Relaxed structures from a DFT study of Nb on Si's site in Si2ON2 (Cmc21)

They can include metastable forms and reference structures, such as a clean host or a free molecule. Learned potentials proposed many of the starting structures, and made any amorphous part.

A periodic cell (N32NbO16Si31, charge +1), relaxed in DD-RSH-CAM:
80
Lattice="8.8846 -5.5009 0 -8.8846 -5.5009 0 0 -5.5009 -9.712" pbc="T T T"
Si -1.574 -10.199 -9.701
Si 7.106 -10.158 -9.694
O 4.501 -12.584 -9.584
O -0.231 -15.229 -9.451
O -4.495 -12.579 -9.548
O 0.003 -9.937 -9.489
N 2.487 -8.966 -8.953
N 2.634 -14.34 -8.876
N -1.997 -11.686 -8.936
N 1.99 -11.687 -8.945
N 6.902 -11.674 -8.931
N -2.457 -8.932 -8.934
N 6.227 -8.92 -8.935
N 1.942 -6.257 -8.924
Si -1.566 -11.835 -7.279
Si 1.576 -11.842 -7.282
Si -2.812 -9.074 -7.26
Si 2.849 -9.091 -7.275
Si -1.586 -6.301 -7.269
Si -5.931 -9.059 -7.203
Si 5.964 -9.058 -7.248
Si 1.569 -6.34 -7.236
O 0.007 -12.145 -7.103
O -0.006 -6.553 -7.058
O -4.379 -9.363 -6.992
O 4.406 -9.346 -6.984
N -2.474 -13.07 -6.509
N 2.494 -13.074 -6.506
N -6.881 -10.329 -6.531
N -1.917 -10.329 -6.511
N 1.942 -10.338 -6.531
N 6.886 -10.314 -6.517
N -2.445 -7.573 -6.506
N 2.46 -7.59 -6.518
Si 1.577 -10.19 -4.867
Si -6 -7.448 -4.854
Si 2.892 -7.431 -4.87
Si -1.576 -4.682 -4.858
Si 1.575 -4.697 -4.859
Si -1.553 -10.178 -4.842
Si -2.856 -7.43 -4.848
Si 6.036 -7.423 -4.844
O 0.005 -4.437 -4.674
O 0.018 -9.905 -4.604
O -4.434 -7.179 -4.629
O 4.458 -7.157 -4.637
N -1.959 -11.671 -4.079
N 1.96 -11.709 -4.135
N -6.426 -8.942 -4.1
N -2.452 -8.924 -4.086
N 2.506 -8.937 -4.132
N 6.454 -8.915 -4.085
N -1.985 -6.167 -4.083
N 1.984 -6.194 -4.094
Si 2.948 -9.053 -2.501
Si -7.313 -6.383 -2.497
Si -2.894 -9.061 -2.438
Si 1.559 -6.354 -2.436
Si -1.583 -6.335 -2.424
Si 7.302 -6.302 -2.416
Si -2.805 -3.57 -2.427
Si 2.847 -3.609 -2.442
O 0.007 -11.992 -2.176
O -4.466 -9.329 -2.233
O 4.495 -9.307 -2.223
O -0.008 -6.63 -2.229
N 2.063 -10.365 -1.812
N -2.061 -10.338 -1.651
N -6.47 -7.622 -1.675
N -2.486 -7.58 -1.654
N 1.976 -4.869 -1.664
N -1.96 -4.84 -1.652
N 2.437 -7.634 -1.643
N 6.491 -7.596 -1.65
Si -2.922 -7.407 0
Si 2.942 -7.361 -0.012
Si 1.571 -4.706 -0.003
Nb -7.356 -4.599 -0.032
Si 2.857 -1.993 -0.025
Si -2.821 -1.942 -0.002

A periodic cell (N32NbO16Si31, net moment 1 μB), relaxed in DD-RSH-CAM:
80
Lattice="8.8846 -5.5009 0 -8.8846 -5.5009 0 0 -5.5009 -9.712" pbc="T T T"
Nb 1.45 -15.54 -9.672
Si -1.572 -10.194 -9.706
Si 1.585 -10.206 -9.707
O -0.327 -15.011 -9.571
O -4.496 -12.556 -9.585
O 4.535 -12.501 -9.592
O 0.007 -9.943 -9.488
N 2.507 -8.971 -8.951
N 2.746 -14.322 -8.867
N -2 -11.685 -8.945
N 2.005 -11.687 -8.943
N 6.955 -11.655 -8.949
N -2.455 -8.918 -8.94
N 6.15 -8.927 -8.943
N 1.942 -6.29 -8.91
Si -1.562 -11.834 -7.29
Si 1.586 -11.844 -7.284
Si -2.804 -9.061 -7.261
Si 2.838 -9.086 -7.268
Si 5.941 -9.054 -7.255
Si -1.566 -6.282 -7.278
Si 1.584 -6.339 -7.259
Si -5.903 -9.042 -7.214
O 0.01 -12.149 -7.115
O 0.002 -6.524 -7.018
O -4.354 -9.349 -6.931
O 4.393 -9.343 -6.946
N -2.478 -13.065 -6.52
N 2.498 -13.066 -6.496
N -6.867 -10.318 -6.542
N -1.901 -10.322 -6.526
N 1.935 -10.337 -6.526
N 6.879 -10.301 -6.526
N -2.434 -7.555 -6.519
N 2.448 -7.593 -6.504
Si -1.551 -10.177 -4.852
Si 1.582 -10.189 -4.855
Si -2.857 -7.423 -4.859
Si 2.883 -7.437 -4.861
Si 6.029 -7.423 -4.854
Si -1.576 -4.675 -4.866
Si 1.582 -4.692 -4.873
Si -6.009 -7.44 -4.846
O 0.006 -4.434 -4.691
O 0.016 -9.906 -4.609
O -4.433 -7.176 -4.634
O 4.455 -7.156 -4.647
N -1.971 -11.668 -4.095
N 1.958 -11.706 -4.128
N -6.435 -8.936 -4.099
N -2.452 -8.919 -4.102
N 2.5 -8.931 -4.121
N 6.451 -8.913 -4.091
N -1.984 -6.162 -4.089
N 1.99 -6.183 -4.094
Si -2.906 -9.06 -2.455
Si 2.909 -9.073 -2.466
Si -7.316 -6.345 -2.471
Si -1.574 -6.335 -2.428
Si 1.58 -6.347 -2.43
Si 7.292 -6.305 -2.429
Si -2.826 -3.574 -2.43
Si 2.828 -3.586 -2.438
O -4.478 -9.302 -2.256
O -0.013 -12.013 -2.211
O 4.482 -9.315 -2.234
O 0.002 -6.617 -2.241
N 2.017 -10.353 -1.813
N -2.111 -10.354 -1.67
N -6.487 -7.615 -1.669
N -2.477 -7.584 -1.663
N 6.487 -7.602 -1.66
N 1.975 -4.857 -1.661
N -1.961 -4.839 -1.657
N 2.472 -7.604 -1.646
Si -2.937 -7.405 -0.011
Si 2.979 -7.369 -0.002
Si 7.089 -4.62 -0.006
Si 2.842 -1.966 -0.016
Si -2.805 -1.917 -0.01

A periodic cell (N32NbO16Si31, charge -1, net moment 2 μB), relaxed in DD-RSH-CAM:
80
Lattice="8.8846 -5.5009 0 -8.8846 -5.5009 0 0 -5.5009 -9.712" pbc="T T T"
Si -1.569 -10.187 -9.699
Si 1.598 -10.229 -9.707
Si 7.062 -10.078 -9.676
O -4.543 -12.514 -9.593
O 4.537 -12.483 -9.641
O 0.014 -9.961 -9.483
O -0.425 -14.912 -9.387
N 2.003 -11.713 -8.953
N 2.534 -9.006 -8.959
N -2.024 -11.676 -8.943
N 6.931 -11.634 -8.933
N -2.446 -8.903 -8.936
N 6.039 -8.916 -8.943
N -6.084 -8.841 -8.883
N 1.85 -6.358 -8.925
Si 1.59 -11.872 -7.295
Si -1.563 -11.826 -7.294
Si -5.896 -9.076 -7.254
Si -2.803 -9.051 -7.256
Si 2.824 -9.095 -7.27
Si -1.567 -6.261 -7.27
Si 1.574 -6.342 -7.293
Si 5.91 -9.037 -7.246
O 0.005 -12.151 -7.126
O -0.011 -6.498 -6.972
O -4.341 -9.355 -6.907
O 4.375 -9.335 -6.895
N 2.491 -13.101 -6.509
N -2.484 -13.048 -6.517
N 1.938 -10.363 -6.535
N -6.834 -10.349 -6.54
N -1.887 -10.309 -6.523
N 6.859 -10.282 -6.52
N 2.419 -7.61 -6.507
N -2.435 -7.543 -6.513
Si 1.602 -10.213 -4.857
Si -6.015 -7.473 -4.863
Si 2.881 -7.456 -4.875
Si -2.858 -7.414 -4.857
Si -1.567 -4.662 -4.871
Si 1.598 -4.721 -4.889
Si -1.535 -10.163 -4.849
Si 6.035 -7.402 -4.848
O 4.456 -7.151 -4.659
O 0.018 -4.447 -4.706
O 0.034 -9.905 -4.613
O -4.437 -7.194 -4.64
N 1.948 -11.744 -4.154
N -1.97 -11.644 -4.081
N -6.424 -8.968 -4.106
N 2.532 -8.956 -4.136
N -2.428 -8.901 -4.093
N 6.49 -8.884 -4.088
N 1.983 -6.21 -4.096
N -1.999 -6.142 -4.084
Si 2.94 -9.099 -2.472
Si -7.266 -6.341 -2.473
Si -2.9 -9.051 -2.447
Si 1.578 -6.375 -2.433
Si -1.583 -6.325 -2.423
Si 7.328 -6.272 -2.413
Si 2.83 -3.612 -2.442
Si -2.785 -3.539 -2.428
O -4.47 -9.335 -2.273
O 4.529 -9.241 -2.252
O 0.021 -11.967 -2.218
O -0.009 -6.629 -2.248
N 2.155 -10.41 -1.85
N -6.495 -7.655 -1.679
N -2.51 -7.562 -1.659
N 2.464 -7.628 -1.657
N 1.974 -4.883 -1.665
N -1.945 -4.822 -1.654
N -2.08 -10.322 -1.649
N 6.54 -7.579 -1.647
Nb 1.357 -10.001 -0.006
Si -2.993 -7.385 -0.005
Si 2.983 -7.408 -0.008
Si 2.791 -1.964 -0.013
Si -2.802 -1.898 -0.008

A periodic cell (N32NbO16Si31, charge -2, net moment 1 μB), relaxed in DD-RSH-CAM:
80
Lattice="8.8846 -5.5009 0 -8.8846 -5.5009 0 0 -5.5009 -9.712" pbc="T T T"
Si -1.369 -15.578 -9.682
Si -2.889 -12.975 -9.693
Si 2.916 -12.917 -9.681
Si -1.59 -10.202 -9.689
Si 1.582 -10.186 -9.694
Si -2.829 -7.405 -9.69
Si 2.823 -7.391 -9.689
O 4.479 -12.607 -9.593
O -4.462 -12.67 -9.504
O -0.006 -9.945 -9.497
N -6.96 -11.702 -8.954
N -2.534 -14.461 -8.917
N -1.999 -11.693 -8.93
N 2.006 -11.665 -8.93
N 6.871 -11.669 -8.906
N -2.471 -8.936 -8.926
N 2.474 -8.94 -8.946
N 2.584 -14.331 -8.832
Si -1.564 -11.849 -7.28
Si 1.6 -11.843 -7.273
Si -2.831 -9.075 -7.253
Si 2.847 -9.059 -7.28
Si 5.991 -9.091 -7.276
Si -1.565 -6.307 -7.291
Si 1.565 -6.291 -7.34
Si -5.962 -9.078 -7.232
O 0.017 -12.124 -7.09
O -4.39 -9.355 -6.963
O 4.415 -9.329 -7.01
O -0.001 -6.561 -6.996
N -2.454 -13.095 -6.502
N 2.491 -13.081 -6.482
N -6.867 -10.338 -6.487
N -1.934 -10.345 -6.507
N 1.966 -10.334 -6.52
N 6.877 -10.336 -6.487
N -2.426 -7.589 -6.49
N 2.442 -7.568 -6.524
Si 2.871 -7.436 -4.883
Si -1.557 -10.204 -4.835
Si 1.596 -10.208 -4.85
Si -6.003 -7.464 -4.838
Si -2.847 -7.457 -4.838
Si 6.03 -7.444 -4.846
Si -1.575 -4.7 -4.844
Si 1.587 -4.711 -4.846
O 4.452 -7.17 -4.66
O 0.02 -9.941 -4.627
O -4.425 -7.207 -4.625
O 0.006 -4.446 -4.644
N -1.98 -11.69 -4.077
N 1.976 -11.724 -4.13
N -6.42 -8.953 -4.071
N -2.438 -8.945 -4.07
N 2.499 -8.932 -4.131
N 6.445 -8.931 -4.072
N -1.992 -6.183 -4.068
N 1.996 -6.198 -4.068
Si 2.884 -9.097 -2.466
Si -7.295 -6.362 -2.455
Si -2.854 -9.112 -2.398
Si 1.57 -6.35 -2.41
Si -1.6 -6.347 -2.405
Si 7.319 -6.324 -2.401
Si -2.84 -3.571 -2.408
Si 2.872 -3.595 -2.408
O 0.008 -12.138 -2.289
O -0.013 -6.561 -2.256
O -4.441 -9.385 -2.24
O 4.465 -9.308 -2.244
N 2.009 -10.375 -1.845
N -6.423 -7.612 -1.661
N -2.534 -7.577 -1.669
N -2.002 -10.373 -1.638
N 2.434 -7.627 -1.633
N 6.473 -7.607 -1.637
N 1.983 -4.858 -1.645
N -1.989 -4.847 -1.64
O -0.344 -8.708 -0.489
Nb 1.105 -9.774 -0.131

A periodic cell (N32NbO16Si31, charge -4, net moment 1 μB), relaxed in DD-RSH-CAM:
80
Lattice="8.8846 -5.5009 0 -8.8846 -5.5009 0 0 -5.5009 -9.712" pbc="T T T"
Si 2.9 -12.926 -9.67
Si -1.541 -10.2 -9.702
Si 1.629 -10.185 -9.667
Si 2.824 -7.418 -9.707
Si 7.226 -10.167 -9.648
O -4.459 -12.595 -9.55
O 4.491 -12.585 -9.493
O 0.024 -9.927 -9.47
O -0.227 -15.209 -9.27
N -6.932 -11.736 -8.954
N -1.969 -11.706 -8.963
N -2.461 -8.947 -8.95
N 2.547 -14.369 -8.943
N 2.005 -11.66 -8.895
N 6.899 -11.702 -8.915
N 2.524 -8.957 -8.898
N 6.203 -8.958 -8.948
Si -1.561 -11.828 -7.297
Si -2.893 -9.071 -7.287
Si 5.966 -9.073 -7.262
Si -6.049 -9.046 -7.336
Si -1.541 -6.319 -7.277
Si 1.612 -6.3 -7.345
Si 1.612 -11.755 -7.201
Si 2.814 -9.101 -7.187
O 0.003 -12.045 -7.089
O -4.451 -9.279 -7.033
O 0.017 -6.554 -7.023
O 4.424 -9.301 -6.947
N -2.415 -13.096 -6.523
N 2.431 -13.089 -6.477
N -2.07 -10.368 -6.536
N -6.861 -10.332 -6.52
N 6.884 -10.335 -6.511
N -2.425 -7.593 -6.507
N 2.464 -7.557 -6.491
N 2.006 -10.337 -6.401
O -0.039 -9.806 -4.983
Si -1.571 -10.167 -4.897
Si -2.86 -7.442 -4.851
Si 6.086 -7.412 -4.857
Si -1.527 -4.692 -4.87
Si 1.647 -4.716 -4.872
Si 2.928 -7.461 -4.847
Si -6.037 -7.437 -4.829
O -4.428 -7.189 -4.663
O 4.52 -7.116 -4.689
O 0.05 -4.484 -4.68
Si 1.437 -10.13 -4.345
N -1.925 -11.648 -4.089
N -6.372 -8.973 -4.087
N -2.447 -8.929 -4.082
N 2.642 -8.91 -4.061
N 6.56 -8.891 -4.097
N -1.968 -6.177 -4.083
N 2.046 -6.185 -4.076
N 1.979 -11.756 -4.022
N 0.834 -9.996 -2.621
Si -2.832 -9.123 -2.419
Si -1.529 -6.353 -2.424
Si 7.414 -6.35 -2.419
Si 1.646 -6.341 -2.414
Si 2.89 -3.62 -2.414
Si -2.725 -3.544 -2.434
O -4.402 -9.418 -2.251
O 4.621 -9.259 -2.307
Si 2.992 -9.121 -2.332
O 0.044 -6.613 -2.255
Si -7.35 -6.35 -2.321
O -0.023 -1.505 -2.317
N -2.441 -7.607 -1.659
N 2.6 -7.485 -1.65
N -1.89 -4.843 -1.664
N -1.994 -10.39 -1.623
N -6.384 -7.699 -1.646
N 6.475 -7.571 -1.639
N 1.973 -4.844 -1.638
Nb 1.411 -10.082 -0.767
Si -2.919 -7.442 -0.004
Si -2.856 -1.933 -0.002

A periodic cell (N32NbO16Si31, charge -5), relaxed in DD-RSH-CAM:
80
Lattice="8.8846 -5.5009 0 -8.8846 -5.5009 0 0 -5.5009 -9.712" pbc="T T T"
Si 2.88 -12.985 -9.69
Si -2.927 -12.914 -9.678
Si -1.537 -10.173 -9.669
Si 1.647 -10.212 -9.677
Si -2.833 -7.406 -9.694
Si 2.822 -7.44 -9.7
O 4.479 -12.645 -9.555
Si 7.182 -10.147 -9.627
O -4.476 -12.572 -9.515
O 0.046 -9.936 -9.472
O -0.255 -15.202 -9.26
N 2.478 -14.412 -8.982
N 1.878 -6.29 -8.999
N -1.986 -11.671 -8.922
N 2.017 -11.684 -8.907
N 2.556 -8.989 -8.906
N -2.427 -8.915 -8.902
N 6.213 -8.903 -8.882
N 6.818 -11.649 -8.84
Si -6.08 -9.063 -7.383
Si 1.585 -6.313 -7.377
Si -1.57 -11.791 -7.253
Si -2.902 -9.055 -7.255
Si 1.619 -11.764 -7.219
Si 2.845 -9.093 -7.193
Si 5.99 -9.025 -7.201
Si -1.569 -6.293 -7.234
O 0.007 -11.993 -7.099
O -4.472 -9.264 -7.074
O -0.005 -6.554 -7.019
O 4.442 -9.263 -6.911
N 2.416 -13.108 -6.503
N -2.105 -10.351 -6.482
N -6.875 -10.349 -6.542
N 6.879 -10.308 -6.458
N -2.439 -7.577 -6.467
N 2.474 -7.552 -6.501
N -2.378 -13.064 -6.45
N 2.05 -10.347 -6.414
O -0.007 -9.778 -5.122
Si -6.05 -7.449 -4.856
Si 2.983 -7.449 -4.854
Si 1.629 -4.737 -4.888
Si -1.529 -10.15 -4.848
Si -2.86 -7.434 -4.813
Si 6.161 -7.331 -4.76
Si -1.552 -4.662 -4.816
O -4.441 -7.231 -4.665
O 4.563 -7.054 -4.668
O 0.038 -4.526 -4.674
Si 1.475 -10.112 -4.471
N 2 -11.734 -4.069
N -6.402 -8.982 -4.105
N 2.718 -8.929 -4.106
N 2.047 -6.204 -4.081
N -1.825 -11.593 -3.996
N -2.392 -8.891 -4.039
N 6.545 -8.862 -4.042
N -2.018 -6.143 -4.041
N 0.765 -9.797 -2.782
O 0.062 -1.937 -2.788
Si 2.967 -9.19 -2.355
Si -2.833 -9.117 -2.389
Si -7.441 -6.595 -2.416
Si 1.626 -6.381 -2.422
Si -1.566 -6.324 -2.389
Si 2.891 -3.655 -2.44
Si -2.703 -3.469 -2.366
O -4.413 -9.414 -2.323
O 0.016 -6.587 -2.261
O 4.62 -9.154 -2.192
Si 7.8 -6.33 -2.241
N 2.529 -7.568 -1.657
N -2.077 -10.348 -1.556
N -6.347 -7.737 -1.644
N -2.476 -7.571 -1.627
N 6.644 -7.544 -1.559
N 1.996 -4.886 -1.646
N -1.912 -4.822 -1.621
Nb 1.094 -10.191 -1.019

A periodic cell (N32NbO16Si31, charge -1), relaxed in DD-RSH-CAM:
80
Lattice="8.8846 -5.5009 0 -8.8846 -5.5009 0 0 -5.5009 -9.712" pbc="T T T"
Si -2.872 -12.962 -9.688
Si 2.877 -12.915 -9.706
Si -1.581 -10.205 -9.688
Si 1.582 -10.179 -9.709
Si -2.858 -7.443 -9.682
Si 2.836 -7.397 -9.695
Si 7.416 -10.177 -9.641
O -4.452 -12.676 -9.492
O 4.451 -12.677 -9.539
O -0.001 -9.936 -9.508
N -6.989 -11.716 -8.95
N 2.472 -8.933 -8.954
N -2.485 -14.451 -8.91
N 2.47 -14.339 -8.864
N -1.992 -11.691 -8.919
N 2.001 -11.656 -8.942
N 6.842 -11.692 -8.89
N -2.461 -8.947 -8.917
Si -1.562 -11.846 -7.269
Si 1.597 -11.829 -7.284
Si -6 -9.073 -7.255
Si -2.853 -9.095 -7.253
Si 2.86 -9.063 -7.292
Si 6.009 -9.089 -7.263
Si -1.591 -6.338 -7.26
Si 1.556 -6.326 -7.316
O 0.019 -12.102 -7.08
O -4.427 -9.363 -7.035
O 4.431 -9.323 -7.041
O -0.018 -6.584 -7.019
N -2.434 -13.102 -6.49
N 2.486 -13.076 -6.5
N -1.966 -10.355 -6.489
N -6.914 -10.331 -6.519
N 1.98 -10.329 -6.527
N 6.88 -10.349 -6.484
N -2.451 -7.61 -6.478
N 2.458 -7.572 -6.527
Si 1.597 -10.193 -4.863
Si -6.004 -7.46 -4.852
Si 2.885 -7.426 -4.883
Si 1.577 -4.699 -4.856
Si -1.556 -10.203 -4.828
Si -2.853 -7.463 -4.821
Si 6.04 -7.445 -4.835
Si -1.579 -4.704 -4.834
O 4.463 -7.163 -4.663
O 0.021 -9.934 -4.64
O -4.43 -7.21 -4.621
O 0 -4.443 -4.643
N -1.964 -11.693 -4.058
N 1.978 -11.71 -4.133
N -6.422 -8.945 -4.083
N -2.433 -8.949 -4.053
N 2.503 -8.924 -4.138
N 6.441 -8.936 -4.063
N -1.995 -6.187 -4.063
N 2.004 -6.183 -4.09
Si 2.889 -9.061 -2.477
Si -7.293 -6.356 -2.474
Si -2.843 -9.1 -2.385
Si -1.583 -6.341 -2.403
Si 1.584 -6.324 -2.43
Si 7.316 -6.333 -2.388
Si -2.85 -3.584 -2.404
Si 2.885 -3.58 -2.42
O 0.003 -6.544 -2.269
O 0.015 -12.106 -2.208
O -4.428 -9.37 -2.229
O 4.455 -9.338 -2.232
N 1.951 -10.325 -1.851
N -6.4 -7.582 -1.673
N -2.494 -7.583 -1.651
N 2.484 -7.58 -1.673
N 1.989 -4.833 -1.659
N -1.975 -10.363 -1.614
N 6.452 -7.607 -1.629
N -1.992 -4.85 -1.634
O -0.096 -8.624 -0.473
Nb 1.099 -9.872 -0.148

A periodic cell (N32NbO16Si31, charge -3, net moment 2 μB), relaxed in DD-RSH-CAM:
80
Lattice="8.8846 -5.5009 0 -8.8846 -5.5009 0 0 -5.5009 -9.712" pbc="T T T"
Si -2.903 -13.004 -9.709
Si 2.967 -12.909 -9.706
O 4.522 -12.464 -9.69
Si -1.61 -10.239 -9.698
Si 1.579 -10.198 -9.69
Si 7.392 -10.241 -9.704
Si 2.796 -7.383 -9.698
Nb 0.953 -15.16 -9.597
O -4.476 -12.674 -9.56
O 0.145 -13.614 -9.452
O -0.024 -9.983 -9.491
N 6.286 -9.015 -8.971
N 2.461 -8.938 -8.953
N 6.9 -11.761 -8.91
N -6.992 -11.73 -8.945
N -2.042 -11.713 -8.931
N 2.071 -11.643 -8.922
N -2.514 -8.974 -8.942
N -6.013 -8.847 -8.911
Si -1.55 -11.873 -7.301
Si 1.606 -11.842 -7.292
Si -5.932 -9.067 -7.291
Si -2.849 -9.105 -7.256
Si 2.837 -9.058 -7.286
Si 5.986 -9.117 -7.31
Si -1.548 -6.344 -7.283
Si 1.571 -6.278 -7.335
O 0.023 -12.069 -7.053
O 4.412 -9.33 -7.021
O 0.007 -6.577 -6.955
O -4.38 -9.363 -6.87
N -2.436 -13.132 -6.531
N 2.479 -13.085 -6.497
N -1.94 -10.37 -6.526
N 6.853 -10.373 -6.511
N -6.824 -10.334 -6.497
N 1.969 -10.33 -6.516
N -2.421 -7.618 -6.499
N 2.445 -7.569 -6.521
Si -1.562 -10.225 -4.859
Si -2.868 -7.484 -4.854
Si 6.035 -7.48 -4.877
Si 2.873 -7.44 -4.88
Si -1.578 -4.734 -4.87
Si 1.598 -4.705 -4.873
Si 1.595 -10.192 -4.846
Si -6.033 -7.45 -4.849
O 4.464 -7.191 -4.685
O 0.001 -4.477 -4.686
O 0.006 -9.931 -4.641
O -4.441 -7.213 -4.64
N -1.974 -11.724 -4.115
N 1.976 -11.697 -4.113
N -2.468 -8.978 -4.089
N 6.443 -8.968 -4.096
N -6.466 -8.928 -4.076
N 2.488 -8.92 -4.117
N -1.997 -6.216 -4.084
N 2.017 -6.178 -4.083
Si -2.903 -9.135 -2.422
Si 2.853 -9.09 -2.424
Si -1.577 -6.383 -2.422
Si 7.297 -6.355 -2.437
Si -7.317 -6.269 -2.42
Si 1.596 -6.339 -2.424
Si -2.853 -3.616 -2.431
Si 2.81 -3.55 -2.413
O -0.014 -12.107 -2.301
O -4.495 -9.314 -2.259
O 4.457 -9.333 -2.264
O 0.007 -6.59 -2.305
N 1.934 -10.296 -1.784
N -2.128 -10.436 -1.674
N 6.498 -7.663 -1.663
N -6.471 -7.574 -1.663
N -2.469 -7.637 -1.668
N 2.511 -7.559 -1.674
N -1.995 -4.892 -1.655
N 1.946 -4.83 -1.654
Si -2.848 -1.951 -0.014

A periodic cell (N32NbO16Si31, charge -3, net moment 2 μB), relaxed in HSE06:
80
Lattice="8.8846 -5.5009 0 -8.8846 -5.5009 0 0 -5.5009 -9.712" pbc="T T T"
Si -2.902 -13.001 -9.711
Si 2.975 -12.895 -9.71
O 4.521 -12.383 -9.658
Si -1.614 -10.227 -9.701
Si 1.574 -10.184 -9.692
Si 7.429 -10.239 -9.705
Si 2.8 -7.367 -9.7
Nb 0.966 -15.156 -9.593
O -4.471 -12.613 -9.523
O -0.029 -9.92 -9.458
O 0.146 -13.599 -9.43
N -2.556 -8.978 -8.957
N 6.278 -9.027 -8.987
N 2.491 -8.936 -8.966
N 1.857 -6.225 -8.963
N -2.019 -11.715 -8.942
N 2.049 -11.641 -8.929
N -5.97 -8.856 -8.935
N -1.939 -6.276 -8.93
Si -1.548 -11.878 -7.303
Si 1.6 -11.846 -7.292
Si -5.934 -9.076 -7.303
Si -2.863 -9.114 -7.263
Si 2.846 -9.063 -7.291
Si 5.989 -9.13 -7.319
Si -1.537 -6.357 -7.291
Si 1.566 -6.282 -7.34
O 0.021 -12.122 -7.008
O 4.416 -9.394 -6.994
O 0.013 -6.64 -6.916
O -4.389 -9.425 -6.84
N -2.464 -13.129 -6.547
N 2.508 -13.078 -6.512
N -1.915 -10.36 -6.54
N 6.886 -10.372 -6.525
N -6.849 -10.329 -6.506
N 1.938 -10.318 -6.529
N -2.456 -7.612 -6.516
N 2.482 -7.558 -6.537
Si -1.561 -10.216 -4.863
Si -2.874 -7.477 -4.859
Si 6.032 -7.473 -4.883
Si -6.033 -7.438 -4.853
Si 2.879 -7.428 -4.883
Si -1.576 -4.728 -4.874
Si 1.596 -4.694 -4.874
Si 1.587 -10.179 -4.849
O 4.467 -7.126 -4.651
O 0.001 -4.415 -4.653
O 0.002 -9.863 -4.611
O -4.444 -7.149 -4.607
N -1.939 -11.733 -4.131
N 1.942 -11.699 -4.123
N -2.501 -8.985 -4.101
N 6.406 -8.977 -4.11
N -6.436 -8.929 -4.085
N 2.517 -8.924 -4.128
N -1.969 -6.223 -4.098
N 1.989 -6.181 -4.092
Si -2.904 -9.149 -2.422
Si 2.847 -9.097 -2.424
Si -1.576 -6.392 -2.428
Si 7.3 -6.37 -2.442
Si -7.325 -6.276 -2.42
Si 1.594 -6.343 -2.425
Si -2.866 -3.631 -2.437
Si 2.814 -3.554 -2.413
O -0.014 -12.186 -2.265
O 0.008 -6.656 -2.277
O -4.496 -9.381 -2.222
O 4.446 -9.41 -2.231
N 1.884 -10.283 -1.79
N -2.089 -10.434 -1.682
N 6.455 -7.662 -1.679
N -6.433 -7.56 -1.675
N -2.494 -7.635 -1.679
N 2.54 -7.551 -1.685
N -1.968 -4.888 -1.668
N 1.909 -4.818 -1.666
Si -2.858 -1.94 -0.019

A periodic cell (N32NbO16Si31, charge -3), relaxed in DD-RSH-CAM:
80
Lattice="8.8846 -5.5009 0 -8.8846 -5.5009 0 0 -5.5009 -9.712" pbc="T T T"
Si -1.626 -10.235 -9.709
Si 1.569 -10.181 -9.7
Si 2.812 -7.369 -9.695
O -4.456 -12.69 -9.565
Nb 0.995 -15.244 -9.499
O -0.037 -9.96 -9.516
N -2.552 -8.983 -8.953
N 6.337 -9.026 -8.991
N 2.446 -8.916 -8.954
O 0.281 -13.77 -8.938
N -6.95 -11.707 -8.906
N -2.007 -11.731 -8.948
N 2.053 -11.632 -8.936
N -5.902 -8.842 -8.928
N -1.953 -6.283 -8.941
Si -1.543 -11.875 -7.305
Si 1.594 -11.837 -7.303
Si -2.866 -9.111 -7.262
Si 2.861 -9.061 -7.294
Si 6.02 -9.131 -7.337
Si -5.906 -9.043 -7.305
Si -1.535 -6.36 -7.311
Si 1.576 -6.319 -7.304
O 4.437 -9.326 -7.064
O 0.022 -11.982 -6.99
O 0.015 -6.632 -6.949
O -4.388 -9.37 -6.816
N -6.903 -10.292 -6.562
N -2.419 -13.148 -6.544
N 2.477 -13.072 -6.509
N -1.971 -10.379 -6.537
N 6.867 -10.393 -6.525
N 1.999 -10.325 -6.52
N -2.425 -7.623 -6.516
N 2.472 -7.574 -6.51
Si -1.574 -10.238 -4.874
Si 1.586 -10.182 -4.858
Si -2.869 -7.493 -4.868
Si 6.035 -7.495 -4.893
Si -6.036 -7.428 -4.859
Si 2.875 -7.436 -4.864
Si -1.592 -4.745 -4.879
Si 1.577 -4.674 -4.899
O -0.005 -9.937 -4.674
O -4.442 -7.206 -4.653
O 4.465 -7.201 -4.686
O -0.014 -4.47 -4.685
N -1.977 -11.74 -4.132
N 1.983 -11.674 -4.102
N -2.474 -8.987 -4.101
N 6.413 -8.989 -4.108
N -6.48 -8.907 -4.09
N 2.454 -8.904 -4.106
N -1.992 -6.231 -4.094
N 2.017 -6.148 -4.104
Si 7.272 -6.371 -2.45
Si -2.897 -9.151 -2.43
Si 2.807 -9.076 -2.41
Si -1.581 -6.385 -2.431
Si 1.598 -6.307 -2.435
Si -7.353 -6.248 -2.42
Si -2.894 -3.632 -2.442
Si 2.808 -3.518 -2.423
O -0.036 -12.139 -2.309
O 4.412 -9.358 -2.269
O -4.498 -9.282 -2.275
O 0.01 -6.576 -2.286
N 1.825 -10.249 -1.773
N -2.134 -10.454 -1.686
N -2.443 -7.654 -1.675
N 6.465 -7.68 -1.681
N -6.47 -7.535 -1.661
N 2.495 -7.536 -1.679
N -2.024 -4.902 -1.664
N 1.942 -4.798 -1.666
Si -2.881 -7.522 -0.006
Si 2.972 -7.397 -0.002
O 4.517 -6.901 -0.004
Si 7.481 -4.745 -0.01
Si -2.867 -1.944 -0.029
